Relaxed structures: CsF

Biaxial strain was applied to CsF in the (001) plane. Positive strain is tensile. The atoms and the rest of the lattice relaxed, so that the only stress is the imposed one.

CsF (Fm-3m), relaxed in PBEsol+D3 (SIESTA):
{"group": "Fm-3m", "cell": {"a": 5.913}, "sites": [["Cs", "4a", 0, 0, 0], ["F", "4b", 0, 0, 0.5]]}

CsF (Fm-3m), +1% biaxial strain in the (001) plane, relaxed in PBEsol (Quantum ESPRESSO):
{"group": "I4/mmm", "cell": {"a": 4.245, "c": 5.91}, "sites": [["Cs", "2a", 0, 0, 0], ["F", "2b", 0, 0, 0.5]]}

CsF (Fm-3m), +1% biaxial strain in the (001) plane, relaxed in PBE (VASP):
{"group": "I4/mmm", "cell": {"a": 4.368, "c": 6.08}, "sites": [["Cs", "2a", 0, 0, 0], ["F", "2b", 0, 0, 0.5]]}

CsF (Fm-3m), +1% biaxial strain in the (001) plane, relaxed in r2SCAN (VASP):
{"group": "I4/mmm", "cell": {"a": 4.295, "c": 5.985}, "sites": [["Cs", "2a", 0, 0, 0], ["F", "2b", 0, 0, 0.5]]}

CsF (Fm-3m), +1% biaxial strain in the (001) plane, relaxed in PBEsol+D3 (SIESTA):
{"group": "I4/mmm", "cell": {"a": 4.223, "c": 5.882}, "sites": [["Cs", "2a", 0, 0, 0], ["F", "2b", 0, 0, 0.5]]}

CsF (Fm-3m), +2% biaxial strain in the (001) plane, relaxed in PBEsol (Quantum ESPRESSO):
{"group": "I4/mmm", "cell": {"a": 4.287, "c": 5.879}, "sites": [["Cs", "2a", 0, 0, 0], ["F", "2b", 0, 0, 0.5]]}

CsF (Fm-3m), +2% biaxial strain in the (001) plane, relaxed in PBE (VASP):
{"group": "I4/mmm", "cell": {"a": 4.412, "c": 6.045}, "sites": [["Cs", "2a", 0, 0, 0], ["F", "2b", 0, 0, 0.5]]}

CsF (Fm-3m), +2% biaxial strain in the (001) plane, relaxed in r2SCAN (VASP):
{"group": "I4/mmm", "cell": {"a": 4.338, "c": 5.957}, "sites": [["Cs", "2a", 0, 0, 0], ["F", "2b", 0, 0, 0.5]]}

CsF (Fm-3m), +2% biaxial strain in the (001) plane, relaxed in PBEsol+D3 (SIESTA):
{"group": "I4/mmm", "cell": {"a": 4.265, "c": 5.856}, "sites": [["Cs", "2a", 0, 0, 0], ["F", "2b", 0, 0, 0.5]]}

CsF (Fm-3m), +3% biaxial strain in the (001) plane, relaxed in PBEsol (Quantum ESPRESSO):
{"group": "I4/mmm", "cell": {"a": 4.329, "c": 5.849}, "sites": [["Cs", "2a", 0, 0, 0], ["F", "2b", 0, 0, 0.5]]}

CsF (Fm-3m), +3% biaxial strain in the (001) plane, relaxed in PBE (VASP):
{"group": "I4/mmm", "cell": {"a": 4.455, "c": 6.012}, "sites": [["Cs", "2a", 0, 0, 0], ["F", "2b", 0, 0, 0.5]]}

CsF (Fm-3m), +3% biaxial strain in the (001) plane, relaxed in r2SCAN (VASP):
{"group": "I4/mmm", "cell": {"a": 4.38, "c": 5.93}, "sites": [["Cs", "2a", 0, 0, 0], ["F", "2b", 0, 0, 0.5]]}

CsF (Fm-3m), +3% biaxial strain in the (001) plane, relaxed in PBEsol+D3 (SIESTA):
{"group": "I4/mmm", "cell": {"a": 4.307, "c": 5.835}, "sites": [["Cs", "2a", 0, 0, 0], ["F", "2b", 0, 0, 0.5]]}

CsF (Fm-3m), +3% biaxial strain in the (001) plane, other dimensions held, relaxed in PBEsol (Quantum ESPRESSO):
{"group": "I4/mmm", "cell": {"a": 4.329, "c": 5.944}, "sites": [["Cs", "2a", 0, 0, 0], ["F", "2b", 0, 0, 0.5]]}

CsF (Fm-3m), +3% biaxial strain in the (001) plane, other dimensions held, relaxed in PBE (VASP):
{"group": "I4/mmm", "cell": {"a": 4.455, "c": 6.117}, "sites": [["Cs", "2a", 0, 0, 0], ["F", "2b", 0, 0, 0.5]]}

CsF (Fm-3m), +3% biaxial strain in the (001) plane, other dimensions held, relaxed in r2SCAN (VASP):
{"group": "I4/mmm", "cell": {"a": 4.38, "c": 6.014}, "sites": [["Cs", "2a", 0, 0, 0], ["F", "2b", 0, 0, 0.5]]}

CsF (Fm-3m), +3% biaxial strain in the (001) plane, other dimensions held, relaxed in PBEsol+D3 (SIESTA):
{"group": "I4/mmm", "cell": {"a": 4.307, "c": 5.913}, "sites": [["Cs", "2a", 0, 0, 0], ["F", "2b", 0, 0, 0.5]]}
